Relaxed structures: TaNbO5

One point defect at a time was put into TaNbO5: O vacancy (site 1 of 6); O vacancy (site 2 of 6). The perfect cell has 28 atoms. Its lattice was held, and the atoms relaxed.

TaNbO5 (P2/m), relaxed in PBEsol (VASP):
{"group": "P2/m", "cell": {"a": 6.194, "b": 3.783, "c": 7.33, "beta": 90.35}, "sites": [["Nb", "2m", 0.2234, 0, 0.8798], ["O", "1c", 0, 0, 0.5], ["O", "1d", 0.5, 0, 0], ["O", "2m", 0.1118, 0, 0.1385], ["O", "2m", 0.3908, 0, 0.6402], ["O", "2n", 0.1969, 0.5, 0.84], ["O", "2n", 0.3009, 0.5, 0.3411], ["Ta", "2m", 0.2758, 0, 0.3807]]}

A neutral O vacancy (site 1 of 6) in TaNbO5 (P2/m), 28-atom cell, relaxed in PBEsol (VASP):
27
Lattice="-3.7827 0.0384 -6.1943 -3.7827 -0.0384 6.1943 3.7827 7.3302 0.0001" pbc="T T T"
O -0.144 6.22 -4.557
O -3.938 1.549 -4.172
O -1.891 3.704 -3.711
O -1.891 0.113 -2.894
Nb -0.021 7.158 -2.922
O -5.674 0.164 -2.536
O -0.037 5.232 -2.243
O -3.54 2.541 -1.687
O -0.243 2.541 -1.687
O -3.468 0.064 -0.7
O 1.891 4.995 -0.343
O -1.891 5.506 -0.268
Nb -3.812 5.453 -0.126
Nb 0.03 5.453 -0.126
O -5.674 1.62 0.032
Ta -3.847 1.791 0.085
Ta 0.065 1.791 0.085
O -3.551 3.628 0.767
O -0.232 3.628 0.767
O 0.144 6.181 1.637
O -3.628 1.511 2.022
Ta -3.798 3.516 2.891
Ta 0.015 3.516 2.891
O -1.891 3.635 2.879
Nb 0.021 7.119 3.272
O 0.037 5.194 3.951
O -4.097 0.026 5.494

A neutral O vacancy (site 2 of 6) in TaNbO5 (P2/m), 28-atom cell, spin-polarized, relaxed in PBEsol (VASP):
27
Lattice="-3.7827 0.0384 -6.1943 -3.7827 -0.0384 6.1943 3.7827 7.3302 0.0001" pbc="T T T"
O 0.103 6.241 -4.597
O -3.741 1.63 -4.039
O -1.891 3.835 -3.699
Nb -0.001 7.201 -2.955
O -5.674 0.137 -2.874
O -1.891 0.04 -2.646
O -0.181 5.231 -2.16
O -3.644 2.571 -1.664
O -0.139 2.571 -1.664
O -0.173 7.291 -0.801
O 1.891 5.109 -0.304
Nb -3.861 5.406 -0.168
Nb 0.078 5.406 -0.168
Ta -3.757 1.75 0.08
Ta -0.026 1.75 0.08
O -5.674 1.788 0.191
O -1.891 1.33 0.278
O -3.522 3.685 0.751
O -0.26 3.685 0.751
O -0.103 6.203 1.598
O -3.824 1.591 2.155
Ta -3.801 3.496 2.875
Ta 0.018 3.496 2.875
O -1.891 3.793 2.883
Nb 0.001 7.163 3.239
O 0.181 5.192 4.034
O 0.173 7.252 5.393
